Relaxed structures: CoAg2Al

In CoAg2Al, the spins of the Co atoms were started parallel, alternating in sign from one plane of Co to the next, or absent. Indices refer to the conventional cell of the ordered crystal (P3m1). The atoms, the lattice and the sizes of the moments relaxed in each state.

CoAg2Al (P3m1), spins ferromagnetic, relaxed in PBE (VASP):
{"group": "P3m1", "cell": {"a": 2.851, "c": 8.732}, "sites": [["Ag", "1a", 0, 0, 0.5155], ["Ag", "1b", "1/3", "2/3", 0.2317], ["Al", "1c", "2/3", "1/3", 0.7738], ["Co", "1a", 0, 0, 0.9789]]}

CoAg2Al (P3m1), spins alternating (0001) planes, relaxed in PBE (VASP):
{"group": "P3m1", "cell": {"a": 2.852, "c": 8.724}, "sites": [["Ag", "1a", 0, 0, 0.4846], ["Ag", "1c", "2/3", "1/3", 0.7682], ["Al", "1b", "1/3", "2/3", 0.2264], ["Co", "1a", 0, 0, 0.0208]]}

CoAg2Al (started in P3m1), spins alternating (10-10) planes, relaxed in PBE (VASP):
{"group": "Cm", "cell": {"a": 4.972, "b": 2.83, "c": 8.717, "beta": 90.13}, "sites": [["Ag", "2a", 0.0012, 0, 0.4843], ["Ag", "2a", 0.3297, 0, 0.7685], ["Al", "2a", 0.1686, 0.5, 0.2253], ["Co", "2a", 0.0005, 0, 0.0219]]}

CoAg2Al (P3m1), no spin, relaxed in PBE (VASP):
{"group": "P3m1", "cell": {"a": 2.843, "c": 8.699}, "sites": [["Ag", "1a", 0, 0, 0.5159], ["Ag", "1b", "1/3", "2/3", 0.2307], ["Al", "1c", "2/3", "1/3", 0.7763], ["Co", "1a", 0, 0, 0.9771]]}

CoAg2Al (P3m1), no spin, relaxed in LDA (CP2K):
{"group": "P3m1", "cell": {"a": 2.775, "c": 8.465}, "sites": [["Ag", "1a", 0, 0, 0.5149], ["Ag", "1b", "1/3", "2/3", 0.231], ["Al", "1c", "2/3", "1/3", 0.7758], ["Co", "1a", 0, 0, 0.9784]]}
